Relaxed structures: Zr3Co2In3

One point defect at a time was put into Zr3Co2In3: In vacancy; In interstitial; N interstitial. The perfect cell has 24 atoms. Its lattice was held, and the atoms relaxed.

Zr3Co2In3 (P31m), relaxed in r2SCAN:
{"group": "P31m", "cell": {"a": 7.258, "c": 3.297}, "sites": [["Co", "2b", "1/3", "2/3", 0.4999], ["In", "3c", 0, 0.2352, 0.5], ["Zr", "3c", 0, 0.5743, 0]]}

Zr3Co2In3 (started in P31m), relaxed in PBEsol:
{"group": "P-62m", "cell": {"a": 7.188, "c": 3.277}, "sites": [["Co", "2d", "1/3", "2/3", 0.5], ["In", "3g", 0, 0.7646, 0.5], ["Zr", "3f", 0, 0.4253, 0]]}

A neutral In vacancy in Zr3Co2In3 (P31m), 24-atom cell, relaxed in r2SCAN:
23
Lattice="7.2578 0 3.2965 -3.6289 6.2854 3.2965 -3.6289 -6.2854 3.2965" pbc="T T T"
In -0.832 -1.42 1.621
In 1.645 0.01 1.621
Zr -2.05 3.55 3.247
Zr -2.078 -3.588 3.29
Zr 1.529 -2.648 3.298
Zr -3.063 0.041 3.285
Zr 4.146 0.006 3.29
Zr 1.496 2.673 3.285
Co -3.607 -2.051 4.934
Co -3.615 2.108 4.912
Co 3.58 2.099 4.934
Co -0.018 4.184 4.912
Co 0.009 -4.208 4.982
Co 3.64 -2.111 4.982
In -0.837 -1.486 4.972
In 1.705 -0.019 4.972
In -0.853 1.478 5.034
Zr 1.584 -2.743 6.648
Zr -3.097 -0.017 6.6
Zr 1.563 2.674 6.6
In -0.857 -1.483 8.24
In 1.713 0 8.24
In -0.849 1.471 8.18

A neutral In vacancy in Zr3Co2In3 (P31m), 24-atom cell, relaxed in PBEsol:
23
Lattice="7.1884 0 3.2775 -3.5942 6.2254 3.2775 -3.5942 -6.2254 3.2775" pbc="T T T"
In -0.828 -1.398 1.612
In 1.625 0.018 1.612
Zr -2.03 3.517 3.23
Zr -2.059 -3.554 3.268
Zr 1.515 -2.624 3.279
Zr -3.029 0.041 3.267
Zr 4.108 0.006 3.268
Zr 1.479 2.644 3.267
Co -3.571 -2.029 4.903
In -0.828 -1.476 4.946
In 1.692 -0.021 4.946
Co -3.582 2.089 4.888
Co 3.543 2.078 4.903
Co -0.018 4.147 4.888
Co 0.008 -4.169 4.952
Co 3.606 -2.091 4.952
In -0.844 1.462 4.994
Zr 1.569 -2.718 6.609
Zr -3.065 -0.016 6.563
Zr 1.546 2.646 6.563
In -0.841 1.456 8.142
In -0.848 -1.471 8.19
In 1.698 -0.001 8.19

A neutral In interstitial in Zr3Co2In3 (P31m), 24-atom cell, relaxed in r2SCAN:
25
Lattice="7.2578 0 3.2965 -3.6289 6.2854 3.2965 -3.6289 -6.2854 3.2965" pbc="T T T"
In -0.949 -1.574 1.903
In 1.839 -0.157 1.898
In -0.723 1.357 1.971
Zr -1.929 -3.884 3.514
Zr 1.566 -2.749 3.485
Zr -2.968 0.066 3.519
Zr 4.312 0.437 3.523
Zr 1.791 2.446 3.604
Zr -2.258 3.53 3.638
Co 3.969 -1.84 3.672
Co 0.029 4.078 4.735
Co 0.071 -4.21 5.005
In -0.773 -1.509 5.101
In -0.722 1.432 5.13
In 2.883 -4.782 5.192
In -3.59 -2.201 5.233
In 1.854 -0.198 5.156
In -5.574 -0.13 5.233
Co -3.579 2 5.201
In 2.652 4.761 5.308
Co 3.629 2.061 5.371
Co 3.603 -2.264 5.803
Zr 1.318 -2.75 6.826
Zr 1.626 2.38 6.844
Zr -2.904 0.09 6.865

A neutral In interstitial in Zr3Co2In3 (P31m), 24-atom cell, relaxed in PBEsol:
25
Lattice="7.1884 0 3.2775 -3.5942 6.2254 3.2775 -3.5942 -6.2254 3.2775" pbc="T T T"
In -0.951 -1.563 1.89
In 1.839 -0.168 1.901
In -0.7 1.339 1.976
Zr -1.91 -3.861 3.498
Zr 1.531 -2.729 3.465
Zr -2.933 0.076 3.503
Zr 4.296 0.444 3.518
Co 3.905 -1.805 3.626
Zr 1.772 2.415 3.581
Zr -2.247 3.499 3.615
Co 0.029 4.023 4.673
Co 0.066 -4.169 4.999
In -0.767 -1.492 5.075
In 1.848 -0.201 5.124
In -0.714 1.42 5.105
In 2.859 -4.732 5.155
In -3.554 -2.178 5.199
In -5.52 -0.131 5.199
Co -3.553 1.977 5.171
Co 3.595 2.051 5.327
In 2.622 4.719 5.274
Co 3.579 -2.243 5.778
Zr 1.303 -2.718 6.791
Zr -2.871 0.092 6.826
Zr 1.6 2.359 6.804

A neutral N interstitial in Zr3Co2In3 (P31m), 24-atom cell, relaxed in r2SCAN:
{"group": "R3", "cell": {"a": 12.571, "c": 9.89}, "sites": [["Co", "3a", 0, 0, 0.1804], ["Co", "3a", 0, 0, 0.4864], ["Co", "3a", 0, 0, 0.792], ["Co", "9b", 0.0011, 0.6671, 0.4863], ["In", "9b", 0.1568, 0.411, 0.825], ["In", "9b", 0.157, 0.4121, 0.4815], ["In", "9b", 0.1572, 0.4129, 0.1523], ["N", "3a", 0, 0, 0.9865], ["Zr", "9b", 0.051, 0.8539, 0.3216], ["Zr", "9b", 0.0514, 0.8626, 0.9866], ["Zr", "9b", 0.0519, 0.8542, 0.6506]]}

A neutral N interstitial in Zr3Co2In3 (P31m), 24-atom cell, relaxed in PBEsol:
{"group": "R3", "cell": {"a": 12.451, "c": 9.832}, "sites": [["Co", "3a", 0, 0, 0.1571], ["Co", "3a", 0, 0, 0.4635], ["Co", "3a", 0, 0, 0.85], ["Co", "9b", 0.0011, 0.6673, 0.1569], ["In", "9b", 0.1572, 0.4116, 0.4949], ["In", "9b", 0.1574, 0.4126, 0.1527], ["In", "9b", 0.1574, 0.4132, 0.8229], ["N", "3a", 0, 0, 0.657], ["Zr", "9b", 0.0515, 0.8541, 0.9922], ["Zr", "9b", 0.0523, 0.862, 0.6572], ["Zr", "9b", 0.0524, 0.8545, 0.3211]]}
